Relaxed structures: NaAuO2

In NaAuO2, one Au atom in 8 was replaced by Mg, Co or Ni. All runs used one cell of 32 atoms, in which the atoms and the lattice relaxed.

NaAuO2 (Cmcm), relaxed in r2SCAN+rVV10:
{"group": "Cmcm", "cell": {"a": 3.445, "b": 11.21, "c": 5.87}, "sites": [["Au", "4c", 0, 0.4965, 0.75], ["Na", "4c", 0, 0.2176, 0.75], ["O", "8f", 0, 0.3782, 0.0072]]}

Mg substituting for Au in NaAuO2 (Cmcm), 1 in 8, spin-polarized, relaxed in r2SCAN:
32
Lattice="-5.2436 5.6535 0 1.7438 5.6491 -5.8529 -1.7438 -5.6491 -5.8529" pbc="T T T"
Na -3.502 2.504 -10.242
Mg -3.49 5.547 -10.242
O -1.736 1.364 -8.821
O -3.495 6.99 -8.847
O -1.754 -1.363 -8.74
O -3.493 4.273 -8.732
Na -1.796 3.209 -7.353
Au -3.501 5.692 -7.37
Au -5.245 0.042 -7.262
Au -1.742 0.039 -7.316
Na -5.194 3.17 -7.309
Na -3.45 8.819 -7.323
O -5.237 -1.376 -5.9
O -1.748 -1.356 -5.884
O -3.494 4.319 -5.887
O -0.01 4.286 -5.892
O -5.239 1.341 -5.785
O -1.749 1.375 -5.817
O -3.508 7.016 -5.825
O 0.008 7.013 -5.811
Na -1.667 -3.206 -4.39
Au -1.758 -0.023 -4.39
Na -3.566 2.465 -4.39
Na 0.004 2.465 -4.39
Au -3.498 5.636 -4.39
Au 0 5.614 -4.39
O -1.749 1.375 -2.962
O -3.508 7.016 -2.955
O -1.748 -1.356 -2.896
O -3.494 4.319 -2.893
Au -1.742 0.039 -1.464
Na -1.796 3.209 -1.427

Mg substituting for Au in NaAuO2 (Cmcm), 1 in 8, spin-polarized, relaxed in PBEsol:
32
Lattice="-5.3147 5.6493 0 1.7674 5.6448 -5.8516 -1.7674 -5.6448 -5.8516" pbc="T T T"
Na -3.551 2.495 -10.24
Mg -3.535 5.545 -10.24
O -1.757 1.355 -8.817
O -3.543 6.988 -8.841
O -1.776 -1.355 -8.741
O -3.54 4.269 -8.723
Na -1.828 3.22 -7.353
Au -3.549 5.688 -7.367
Au -5.316 0.043 -7.262
Au -1.765 0.037 -7.314
Na -5.256 3.174 -7.303
Na -3.488 8.819 -7.326
O -5.307 -1.376 -5.906
O -1.779 -1.348 -5.88
O -3.541 4.322 -5.884
O -0.009 4.289 -5.888
O -5.31 1.343 -5.788
O -1.772 1.366 -5.819
O -3.556 7.005 -5.827
O 0.011 7 -5.812
Na -1.677 -3.219 -4.389
Au -1.784 -0.021 -4.389
Na -3.626 2.453 -4.389
Na 0.005 2.45 -4.389
Au -3.543 5.634 -4.389
Au -0.001 5.611 -4.389
O -1.772 1.366 -2.959
O -1.779 -1.348 -2.897
O -3.541 4.322 -2.894
O -3.556 7.005 -2.95
Au -1.765 0.037 -1.463
Na -1.828 3.22 -1.425

Mg substituting for Au in NaAuO2 (Cmcm), 1 in 8, spin-polarized, relaxed in r2SCAN+rVV10:
32
Lattice="-5.1013 5.6397 0 1.6957 5.6346 -5.8386 -1.6957 -5.6346 -5.8386" pbc="T T T"
Na -3.41 2.51 -10.217
Mg -3.398 5.536 -10.217
O -1.693 1.365 -8.802
O -3.403 6.978 -8.826
O -1.711 -1.365 -8.717
O -3.402 4.261 -8.711
Au -3.406 5.679 -7.352
Au -1.694 0.04 -7.298
Na -5.057 3.152 -7.289
Na -1.744 3.187 -7.329
Na -3.362 8.786 -7.307
Au -5.101 0.045 -7.245
O -5.097 -1.374 -5.885
O -1.695 -1.358 -5.871
O -3.396 4.301 -5.873
O -0.015 4.27 -5.88
O -5.098 1.344 -5.771
O -1.697 1.377 -5.801
O -3.411 7.004 -5.808
O 0.003 6.999 -5.795
Na -1.63 -3.186 -4.379
Au -1.705 -0.025 -4.379
Na -3.464 2.47 -4.379
Na 0.008 2.472 -4.379
Au -3.4 5.619 -4.379
Au -0.005 5.597 -4.379
O -1.697 1.377 -2.957
O -1.695 -1.358 -2.887
O -3.396 4.301 -2.884
O -3.411 7.004 -2.949
Au -1.694 0.04 -1.46
Na -1.744 3.187 -1.429

Co substituting for Au in NaAuO2 (Cmcm), 1 in 8, spin-polarized, relaxed in r2SCAN:
32
Lattice="-5.3129 5.5968 0 1.7715 5.5974 -5.8294 -1.7715 -5.5974 -5.8294" pbc="T T T"
Na -3.552 2.44 -10.201
Co -3.54 5.586 -10.201
O -3.542 4.341 -8.863
O -3.541 6.887 -8.915
O -1.767 1.374 -8.781
O -1.756 -1.373 -8.705
Au -3.545 5.635 -7.359
Au -1.767 0.036 -7.287
Na -1.773 3.189 -7.285
Na -3.545 8.749 -7.326
Au -5.316 0.038 -7.214
Na -5.316 3.152 -7.247
O -1.774 -1.378 -5.872
O -3.547 4.239 -5.907
O 0.016 4.224 -5.869
O -1.784 1.37 -5.788
O -3.537 6.938 -5.813
O 0.005 6.972 -5.792
O -5.314 -1.256 -5.71
O -5.312 1.29 -5.659
Na -1.767 -3.192 -4.372
Au -1.784 -0.042 -4.372
Na -3.552 2.422 -4.372
Na 0.012 2.406 -4.372
Au -3.539 5.548 -4.372
Au 0.011 5.561 -4.372
O -1.784 1.37 -2.956
O -1.774 -1.378 -2.872
O -3.537 6.938 -2.931
O -3.547 4.239 -2.837
Au -1.767 0.036 -1.457
Na -1.773 3.189 -1.459

Co substituting for Au in NaAuO2 (Cmcm), 1 in 8, spin-polarized, relaxed in PBEsol:
32
Lattice="-5.4046 5.5813 0 1.803 5.5828 -5.8265 -1.803 -5.5828 -5.8265" pbc="T T T"
Na -3.61 2.427 -10.196
Co -3.601 5.578 -10.196
O -3.605 4.343 -8.864
O -3.601 6.869 -8.907
O -1.8 1.367 -8.775
O -1.789 -1.368 -8.702
Au -3.604 5.622 -7.357
Au -1.8 0.033 -7.283
Na -1.799 3.192 -7.272
Na -3.608 8.742 -7.331
Au -5.407 0.039 -7.209
Na -5.411 3.159 -7.235
O -1.805 -1.375 -5.868
O -3.606 4.233 -5.904
O 0.014 4.215 -5.864
O -1.814 1.359 -5.786
O -3.595 6.915 -5.813
O 0.003 6.949 -5.792
O -5.408 -1.24 -5.703
O -5.404 1.286 -5.659
Na -1.796 -3.21 -4.37
Au -1.815 -0.046 -4.37
Na -3.617 2.389 -4.37
Na 0.013 2.382 -4.37
Au -3.597 5.534 -4.37
Au 0.009 5.547 -4.37
O -1.814 1.359 -2.954
O -1.805 -1.375 -2.872
O -3.595 6.915 -2.927
O -3.606 4.233 -2.836
Au -1.8 0.033 -1.457
Na -1.799 3.192 -1.468

Co substituting for Au in NaAuO2 (Cmcm), 1 in 8, spin-polarized, relaxed in r2SCAN+rVV10:
32
Lattice="-5.1575 5.5841 0 1.7195 5.5846 -5.8153 -1.7195 -5.5846 -5.8153" pbc="T T T"
Na -3.446 2.444 -10.177
Co -3.438 5.57 -10.177
O -3.438 6.874 -8.895
O -1.713 1.375 -8.763
O -3.441 4.326 -8.839
O -1.701 -1.375 -8.681
Au -1.715 0.038 -7.269
Na -1.725 3.169 -7.271
Au -3.441 5.624 -7.341
Na -3.437 8.715 -7.303
Au -5.161 0.04 -7.198
Na -5.157 3.131 -7.236
O -1.724 -1.378 -5.859
O -3.442 4.225 -5.893
O 0.018 4.209 -5.857
O -1.734 1.372 -5.773
O -3.432 6.927 -5.797
O 0.006 6.96 -5.776
O -5.16 -1.258 -5.7
O -5.157 1.289 -5.644
Na -1.715 -3.167 -4.362
Au -1.736 -0.043 -4.362
Na -3.448 2.434 -4.362
Na 0.012 2.415 -4.362
Au -3.434 5.534 -4.362
Au 0.015 5.546 -4.362
O -1.734 1.372 -2.95
O -1.724 -1.378 -2.864
O -3.432 6.927 -2.926
O -3.442 4.225 -2.83
Au -1.715 0.038 -1.454
Na -1.725 3.169 -1.452

Ni substituting for Au in NaAuO2 (Cmcm), 1 in 8, spin-polarized, relaxed in r2SCAN:
32
Lattice="-5.3166 5.5978 0 1.7728 5.5984 -5.8165 -1.7728 -5.5984 -5.8165" pbc="T T T"
Na -3.552 2.439 -10.179
Ni -3.544 5.594 -10.179
O -3.547 4.339 -8.852
O -3.543 6.898 -8.901
O -1.769 1.375 -8.762
O -1.757 -1.377 -8.685
Au -3.546 5.638 -7.355
Au -1.77 0.034 -7.271
Na -1.773 3.191 -7.27
Na -3.547 8.755 -7.303
Au -5.319 0.039 -7.186
Na -5.32 3.157 -7.238
O -1.776 -1.381 -5.858
O -3.548 4.241 -5.9
O 0.016 4.221 -5.856
O -1.786 1.371 -5.775
O -3.537 6.937 -5.806
O 0.004 6.973 -5.779
O -5.32 -1.26 -5.689
O -5.316 1.3 -5.64
Na -1.767 -3.199 -4.362
Au -1.787 -0.043 -4.362
Na -3.557 2.419 -4.362
Na 0.013 2.403 -4.362
Au -3.54 5.548 -4.362
Au 0.011 5.561 -4.362
O -1.776 -1.381 -2.866
O -1.786 1.371 -2.95
O -3.537 6.937 -2.919
O -3.548 4.241 -2.824
Au -1.77 0.034 -1.454
Na -1.773 3.191 -1.455

Ni substituting for Au in NaAuO2 (Cmcm), 1 in 8, spin-polarized, relaxed in PBEsol:
32
Lattice="-5.4112 5.5799 0 1.8045 5.5807 -5.8199 -1.8045 -5.5807 -5.8199" pbc="T T T"
Na -3.614 2.434 -10.185
O -3.609 4.337 -8.851
O -3.606 6.875 -8.896
O -1.809 1.366 -8.765
O -1.798 -1.369 -8.693
Au -3.609 5.622 -7.354
Au -1.802 0.032 -7.275
Na -1.803 3.193 -7.27
Na -3.611 8.743 -7.319
Au -5.413 0.041 -7.196
Na -5.416 3.162 -7.231
O -1.801 -1.377 -5.861
O -3.609 4.234 -5.899
O 0.007 4.212 -5.857
O -1.811 1.359 -5.779
O -3.6 6.913 -5.809
O -0.005 6.947 -5.785
O -5.414 -1.244 -5.699
O -5.41 1.294 -5.654
Na -1.79 -3.221 -4.365
Ni -5.411 -0.001 -4.365
Au -1.809 -0.047 -4.365
Na -3.628 2.378 -4.365
Na 0.012 2.382 -4.365
Au -3.6 5.533 -4.365
Au -0.001 5.544 -4.365
O -1.811 1.359 -2.951
O -1.801 -1.377 -2.869
O -3.6 6.913 -2.921
O -3.609 4.234 -2.831
Au -1.802 0.032 -1.455
Na -1.803 3.193 -1.459

Ni substituting for Au in NaAuO2 (Cmcm), 1 in 8, spin-polarized, relaxed in r2SCAN+rVV10:
32
Lattice="-5.1586 5.5855 0 1.7201 5.5861 -5.8021 -1.7201 -5.5861 -5.8021" pbc="T T T"
Na -3.447 2.443 -10.154
Ni -3.438 5.578 -10.154
O -3.437 6.885 -8.88
O -3.441 4.324 -8.827
O -1.703 -1.379 -8.662
O -1.717 1.376 -8.742
Au -1.716 0.036 -7.253
Na -1.725 3.169 -7.256
Au -3.442 5.627 -7.336
Na -3.439 8.72 -7.284
Au -5.162 0.041 -7.169
Na -5.159 3.134 -7.221
O -3.444 4.228 -5.887
O -1.722 -1.382 -5.845
O -1.734 1.373 -5.76
O 0.017 4.207 -5.843
O -3.433 6.927 -5.789
O 0.003 6.962 -5.763
O -5.161 -1.262 -5.678
O -5.157 1.299 -5.625
Na -1.714 -3.173 -4.352
Au -1.735 -0.044 -4.352
Na -3.449 2.433 -4.352
Na 0.012 2.412 -4.352
Au -3.435 5.535 -4.352
Au 0.013 5.546 -4.352
O -1.722 -1.382 -2.858
O -1.734 1.373 -2.943
O -3.433 6.927 -2.914
O -3.444 4.228 -2.817
Au -1.716 0.036 -1.451
Na -1.725 3.169 -1.447
